Relaxed structures: Ag2CuSnS4

One point defect at a time was put into Ag2CuSnS4: Sn-on-Ag antisite (site 1 of 2); Sn interstitial; O interstitial. The perfect cell has 32 atoms. Its lattice was held, and the atoms relaxed.

A neutral Sn-on-Ag antisite (site 1 of 2) in Ag2CuSnS4 (I-4), 32-atom cell, relaxed in r2SCAN:
{"group": "I-4", "cell": {"a": 8.075, "c": 21.786}, "sites": [["Ag", "2b", 0, 0, 0.5], ["Ag", "2c", 0, 0.5, 0.25], ["Ag", "2d", 0, 0.5, 0.75], ["Ag", "8g", 0.2457, 0.7514, 0.625], ["Cu", "4e", 0, 0, 0.253], ["Cu", "4f", 0, 0.5, 0.5018], ["S", "8g", 0.002, 0.7714, 0.8082], ["S", "8g", 0.0078, 0.2669, 0.5585], ["S", "8g", 0.0091, 0.7649, 0.311], ["S", "8g", 0.0126, 0.2635, 0.0589], ["Sn", "2a", 0, 0, 0], ["Sn", "8g", 0.2353, 0.2576, 0.6291]]}

A neutral Sn-on-Ag antisite (site 1 of 2) in Ag2CuSnS4 (I-4), 32-atom cell, relaxed in PBEsol:
{"group": "I-4", "cell": {"a": 7.942, "c": 21.784}, "sites": [["Ag", "2b", 0, 0, 0.5], ["Ag", "2c", 0, 0.5, 0.25], ["Ag", "2d", 0, 0.5, 0.75], ["Ag", "8g", 0.2484, 0.2508, 0.8757], ["Cu", "4e", 0, 0, 0.2527], ["Cu", "4f", 0, 0.5, 0.5019], ["S", "8g", 0.0009, 0.2301, 0.8074], ["S", "8g", 0.0018, 0.7643, 0.31], ["S", "8g", 0.0025, 0.2652, 0.5583], ["S", "8g", 0.0097, 0.2686, 0.0595], ["Sn", "2a", 0, 0, 0], ["Sn", "8g", 0.2343, 0.2552, 0.6295]]}

A neutral Sn interstitial in Ag2CuSnS4 (I-4), 32-atom cell, relaxed in r2SCAN:
33
Lattice="5.7097 -5.7097 0 5.7097 5.7097 0 -5.7097 0 10.8931" pbc="T T T"
Ag 0.063 -0.018 0.084
Cu 8.482 2.643 0.143
Ag 4.811 -0.203 0.763
S 1.555 -1.583 1.325
S 4.241 -4.231 1.372
S 3.975 1.956 1.425
S 6.953 -1.428 1.46
Ag 2.791 0.062 2.796
Sn 5.731 2.961 2.767
Sn 5.562 -2.911 2.877
Ag 8.586 -0.064 2.859
S 6.959 1.379 4.114
S 4.343 -1.335 4.246
S 1.31 1.477 4.245
S 4.615 4.498 4.248
Ag 2.666 3.347 5.168
Ag 2.753 -2.848 5.491
Cu 5.657 0.092 5.458
Cu 0.09 0.16 5.608
S 4.219 1.599 6.451
S -1.396 1.343 6.821
S 1.234 4.513 6.843
S 1.461 -1.079 6.906
Ag 0.655 -3.512 7.437
Sn 3.242 0.224 8.082
Sn -2.844 -0.008 8.155
Ag 0.104 2.774 8.286
Sn 0.818 -1.263 9.527
S 1.621 -4.248 9.65
S -1.719 -1.653 9.632
S 4.217 -1.416 9.565
S 1.616 1.289 9.622
Cu 2.693 -2.52 10.865

A neutral Sn interstitial in Ag2CuSnS4 (I-4), 32-atom cell, relaxed in PBEsol:
33
Lattice="5.6157 -5.6157 0 5.6157 5.6157 0 -5.6157 0 10.8921" pbc="T T T"
Ag 0.033 -0.005 0.061
Cu 8.291 2.605 0.181
Ag 4.742 -0.25 0.705
S 1.509 -1.504 1.34
S 4.151 -4.173 1.363
S 3.911 1.872 1.407
S 6.88 -1.368 1.453
Ag 8.455 -0.046 2.849
Ag 2.79 0.059 2.774
Sn 5.625 2.905 2.79
Sn 5.488 -2.837 2.864
S 6.888 1.348 4.143
S 1.316 1.413 4.221
S 4.255 -1.283 4.26
S 4.47 4.425 4.276
Ag 2.612 3.217 5.238
Ag 2.737 -2.795 5.499
Cu 5.559 0.116 5.471
Cu 0.079 0.153 5.574
S 4.209 1.639 6.471
S 1.484 -1.04 6.834
S -1.362 1.328 6.798
S 1.164 4.397 6.815
Ag 0.716 -3.395 7.446
Sn -2.82 -0.033 8.147
Sn 3.218 0.248 8.107
Ag 0.067 2.71 8.276
Sn 0.798 -1.26 9.486
S 4.166 -1.431 9.591
S 1.568 1.318 9.621
S 1.567 -4.173 9.663
S -1.752 -1.658 9.664
Cu 2.654 -2.503 10.887

A neutral O interstitial in Ag2CuSnS4 (I-4), 32-atom cell, relaxed in r2SCAN:
33
Lattice="5.7097 -5.7097 0 5.7097 5.7097 0 -5.7097 0 10.8931" pbc="T T T"
Ag 5.717 0.013 0.015
Ag 5.73 -5.622 0.054
Cu 2.78 -2.723 0.12
Cu 2.799 2.808 0.085
S 4.158 -4.086 1.322
S 7.152 -1.581 1.326
S 4.222 1.588 1.334
S 1.421 -1.48 1.418
Ag 8.636 -0.078 2.687
Sn 5.691 -2.879 2.757
Ag 2.909 0.016 2.816
Sn 5.699 2.845 2.809
S 7.077 1.331 4.106
S 4.461 -1.389 4.199
S 1.26 1.332 4.172
S 4.394 4.309 4.226
Cu 5.866 -0.052 5.393
Ag 2.944 -2.971 5.47
Cu -0.005 -0.022 5.481
Ag 2.831 2.783 5.521
S 4.478 1.223 6.624
S 1.337 -1.425 6.672
S 1.374 4.367 6.802
S -1.291 1.245 6.855
Sn 3.016 -0.219 7.876
Ag -0.056 -2.916 8.214
Sn -2.847 -0.035 8.206
Ag -0.344 3.155 8.229
O 1.972 1.428 8.445
S 1.595 -4.227 9.601
S -1.568 -1.526 9.649
S 3.926 -1.281 9.809
S 1.272 1.869 9.823

A neutral O interstitial in Ag2CuSnS4 (I-4), 32-atom cell, relaxed in PBEsol:
33
Lattice="5.6157 -5.6157 0 5.6157 5.6157 0 -5.6157 0 10.8921" pbc="T T T"
Ag 5.609 -5.519 0.058
Cu 2.715 -2.664 0.121
Cu 2.741 2.732 0.104
S 4.042 -4.043 1.303
S 7.037 -1.525 1.307
S 4.147 1.517 1.331
S 1.401 -1.402 1.405
Ag 8.487 -0.091 2.69
Sn 5.581 -2.833 2.752
Ag 2.859 0.012 2.823
Sn 5.61 2.8 2.809
S 7.021 1.312 4.122
S 4.368 -1.336 4.217
S 1.263 1.302 4.187
S 4.289 4.257 4.24
Cu 5.795 -0.039 5.383
Ag 2.898 -2.879 5.494
Cu -0.011 -0.012 5.481
Ag 2.792 2.735 5.518
S 4.425 1.225 6.602
S 1.26 -1.433 6.672
S -1.262 1.262 6.841
S 1.33 4.259 6.786
Sn 3.01 -0.285 7.859
Ag -0.081 -2.877 8.213
Sn -2.808 -0.036 8.208
Ag -0.342 3.109 8.241
O 2.026 1.415 8.438
S 1.521 -4.143 9.615
S -1.516 -1.509 9.669
S 1.249 1.838 9.778
S 3.885 -1.306 9.851
Ag 0.026 0.026 10.877
